Relaxed structures: AuAg2Cu2In7

Biaxial strain was applied to AuAg2Cu2In7 in the (001) plane. Positive strain is tensile. Indices refer to the conventional cell of the ordered crystal (P2). On the tetragonal axes of the simpler crystal in which In and Au aren't told apart, (001) is of the type {110}. The atoms and the rest of the lattice relaxed, so that the only stress is the imposed one.

AuAg2Cu2In7 (P2), -1% biaxial strain in the (001) plane, relaxed in r2SCAN (VASP):
{"group": "P2", "cell": {"a": 5.313, "b": 9.511, "c": 5.42, "beta": 116.79}, "sites": [["Ag", "1a", 0, 0.003, 0], ["Ag", "1c", 0.5, 0.5041, 0], ["Au", "1b", 0, 0.5798, 0.5], ["Cu", "1a", 0, 0.5038, 0], ["Cu", "1c", 0.5, 0.9989, 0], ["In", "1b", 0, 0.8846, 0.5], ["In", "1d", 0.5, 0.0974, 0.5], ["In", "1d", 0.5, 0.4226, 0.5], ["In", "2e", 0.1611, 0.2548, 0.8124], ["In", "2e", 0.3342, 0.7481, 0.1886]]}

AuAg2Cu2In7 (P2), -1% biaxial strain in the (001) plane, relaxed in PBEsol (GPAW):
{"group": "P2", "cell": {"a": 5.251, "b": 9.402, "c": 5.388, "beta": 117.41}, "sites": [["Ag", "1a", 0, 0.0019, 0], ["Ag", "1c", 0.5, 0.5026, 0], ["Au", "1b", 0, 0.5836, 0.5], ["Cu", "1a", 0, 0.5026, 0], ["Cu", "1c", 0.5, 0.9987, 0], ["In", "1b", 0, 0.8881, 0.5], ["In", "1d", 0.5, 0.0979, 0.5], ["In", "1d", 0.5, 0.4221, 0.5], ["In", "2e", 0.1586, 0.2544, 0.8116], ["In", "2e", 0.3367, 0.7468, 0.1889]]}

AuAg2Cu2In7 (P2), -2% biaxial strain in the (001) plane, relaxed in r2SCAN (VASP):
{"group": "P2", "cell": {"a": 5.268, "b": 9.415, "c": 5.392, "beta": 114.17}, "sites": [["Ag", "1a", 0, 0.0048, 0], ["Ag", "1c", 0.5, 0.5047, 0], ["Au", "1d", 0.5, 0.4061, 0.5], ["Cu", "1a", 0, 0.5006, 0], ["Cu", "1c", 0.5, 0.0017, 0], ["In", "1b", 0, 0.5682, 0.5], ["In", "1b", 0, 0.8996, 0.5], ["In", "1d", 0.5, 0.1026, 0.5], ["In", "2e", 0.1698, 0.2555, 0.8088], ["In", "2e", 0.3333, 0.7503, 0.1934]]}

AuAg2Cu2In7 (P2), -2% biaxial strain in the (001) plane, relaxed in PBEsol (GPAW):
{"group": "P2", "cell": {"a": 5.202, "b": 9.307, "c": 5.376, "beta": 115.44}, "sites": [["Ag", "1a", 0, 0.0033, 0], ["Ag", "1c", 0.5, 0.5028, 0], ["Au", "1d", 0.5, 0.4088, 0.5], ["Cu", "1a", 0, 0.4997, 0], ["Cu", "1c", 0.5, 0.0007, 0], ["In", "1b", 0, 0.5729, 0.5], ["In", "1b", 0, 0.8999, 0.5], ["In", "1d", 0.5, 0.1038, 0.5], ["In", "2e", 0.1646, 0.2549, 0.8086], ["In", "2e", 0.3376, 0.7491, 0.192]]}

AuAg2Cu2In7 (P2), -3% biaxial strain in the (001) plane, relaxed in r2SCAN (VASP):
{"group": "P2", "cell": {"a": 5.215, "b": 9.319, "c": 5.411, "beta": 113.49}, "sites": [["Ag", "1a", 0, 0.0042, 0], ["Ag", "1c", 0.5, 0.5043, 0], ["Au", "1d", 0.5, 0.4064, 0.5], ["Cu", "1a", 0, 0.5022, 0], ["Cu", "1c", 0.5, 0.0027, 0], ["In", "1b", 0, 0.5673, 0.5], ["In", "1b", 0, 0.9003, 0.5], ["In", "1d", 0.5, 0.101, 0.5], ["In", "2e", 0.1687, 0.2554, 0.8059], ["In", "2e", 0.3343, 0.7504, 0.1963]]}

AuAg2Cu2In7 (P2), -3% biaxial strain in the (001) plane, relaxed in PBEsol (GPAW):
{"group": "P2", "cell": {"a": 5.151, "b": 9.212, "c": 5.385, "beta": 114.45}, "sites": [["Ag", "1a", 0, 0.0033, 0], ["Ag", "1c", 0.5, 0.503, 0], ["Au", "1d", 0.5, 0.4084, 0.5], ["Cu", "1a", 0, 0.5008, 0], ["Cu", "1c", 0.5, 0.0012, 0], ["In", "1b", 0, 0.5718, 0.5], ["In", "1b", 0, 0.9006, 0.5], ["In", "1d", 0.5, 0.1018, 0.5], ["In", "2e", 0.1647, 0.255, 0.8057], ["In", "2e", 0.3375, 0.7495, 0.1952]]}

AuAg2Cu2In7 (P2), -3% biaxial strain in the (001) plane, other dimensions held, relaxed in r2SCAN (VASP):
{"group": "P2", "cell": {"a": 5.205, "b": 9.319, "c": 5.407, "beta": 117.83}, "sites": [["Ag", "1a", 0, 0.001, 0], ["Ag", "1c", 0.5, 0.5017, 0], ["Au", "1b", 0, 0.5851, 0.5], ["Cu", "1a", 0, 0.5023, 0], ["Cu", "1c", 0.5, 0.9982, 0], ["In", "1b", 0, 0.8906, 0.5], ["In", "1d", 0.5, 0.0983, 0.5], ["In", "1d", 0.5, 0.4224, 0.5], ["In", "2e", 0.1562, 0.2537, 0.8102], ["In", "2e", 0.3398, 0.7466, 0.1912]]}

AuAg2Cu2In7 (P2), -3% biaxial strain in the (001) plane, other dimensions held, relaxed in PBEsol (GPAW):
{"group": "P2", "cell": {"a": 5.145, "b": 9.212, "c": 5.365, "beta": 118.03}, "sites": [["Ag", "1a", 0, 0.0001, 0], ["Ag", "1c", 0.5, 0.5007, 0], ["Au", "1b", 0, 0.5875, 0.5], ["Cu", "1a", 0, 0.5013, 0], ["Cu", "1c", 0.5, 0.9989, 0], ["In", "1b", 0, 0.8931, 0.5], ["In", "1d", 0.5, 0.0985, 0.5], ["In", "1d", 0.5, 0.4214, 0.5], ["In", "2e", 0.1547, 0.2533, 0.8091], ["In", "2e", 0.3421, 0.746, 0.1918]]}
